Monoclinic Zn2SnGeO6 from first principles

This crystal was derived from ZnSnO3 (Cm; itself made from Ga2O3 by substitution) by replacing 50% of the Sn by Ge in an ordered pattern.

VASP relaxed the cell in PBEsol, with PBE PAW potentials (O, Zn, Ge_d, Sn_d), a 520 eV cutoff, Gaussian smearing of 0.02 eV. That geometry also served for the hybrid HSE06@PBE (GPAW) and SCAN (VASP). A copy was also relaxed with the machine-learned potential SevenNet-0+D3(BJ).

Computing times, on virtual CPUs of a shared server
Method | k-points | One run
PBEsol (VASP) | 8×4×8 | not given
SCAN (VASP) | 8×4×8 | not given
HSE06@PBE (GPAW) | 5×2×5 | 6.8 min on 6 CPUs
SevenNet-0+D3(BJ) | n/a | under 1 s on 1 CPU
One run is the wall time to compute the 10-atom cell from scratch, at fixed geometry with those k-points, plus any analysis of its bands, orbitals and charges, which differs between methods.

The crystal is monoclinic, C2/m (No. 12), with a = 11.545 Å, b = 3.110 Å, c = 6.606 Å, β = 104.7°. Its sites are O 4i (0.3771, 0, 0.443), 4i (0.6656, 0, 0.063), 4i (0.0044, 0, 0.187); Zn 4i (0.2517, 0, 0.195); Ge 2b (0, 1/2, 0); Sn 2c (0, 0, 1/2). Zn has 4 O at 1.89 to 2.15 Å; Sn has 6 O at 2.07 to 2.08 Å; Ge has 6 O at 1.85 to 1.98 Å.

At 0 K, PBEsol finds no imaginary vibration at the zone centre. Its PBEsol energy of mixing from ZnSnO3 and ZnGeO3 in the C2/m structure is +7 meV/atom.

Property | Method and value
Band gap (eV) | PBEsol gives 1.50, HSE06@PBE gives 3.31, SCAN gives 1.97
Formation energy (eV/atom) | PBEsol gives −1.622, SevenNet-0+D3(BJ) gives −1.618
Volume per atom (Å³) | PBEsol gives 11.47, SevenNet-0+D3(BJ) gives 11.56
Mean static permittivity | PBEsol gives 13.4
Bulk modulus (GPa) | PBEsol gives 127, SevenNet-0+D3(BJ) gives 119
Harmonic-mean electron mass (m_e) | PBEsol gives 0.220

In PBEsol the valence edge is mainly O p.